Relaxed structures: MnFe3Ni

In MnFe3Ni, a fraction x of the Ni atoms was replaced by Pt. Every composition used one cell of 10 atoms with 2 of these sites, and the atoms and the lattice relaxed.

MnFe3Ni (Fmm2), spin-polarized, relaxed in PBEsol (VASP):
{"group": "Fmm2", "cell": {"a": 2.881, "b": 3.82, "c": 19.439}, "sites": [["Fe", "4a", 0, 0, 0.1998], ["Fe", "4a", 0, 0, 0.5984], ["Fe", "4a", 0, 0, 0.8015], ["Mn", "4a", 0, 0, 0.9992], ["Ni", "4a", 0, 0, 0.401]]}

MnFe3Pt (Fmm2), spin-polarized, relaxed in PBEsol (VASP) (doubtful: the cells may differ in a second way, such as a distortion that only some of them made, so their differences needn't come from the stated change):
{"group": "Fmm2", "cell": {"a": 4.046, "b": 4.047, "c": 14.907}, "sites": [["Fe", "4a", 0, 0, 0.196], ["Fe", "4a", 0, 0, 0.6052], ["Fe", "4a", 0, 0, 0.7884], ["Mn", "4a", 0, 0, 0.0111], ["Pt", "4a", 0, 0, 0.3992]]}
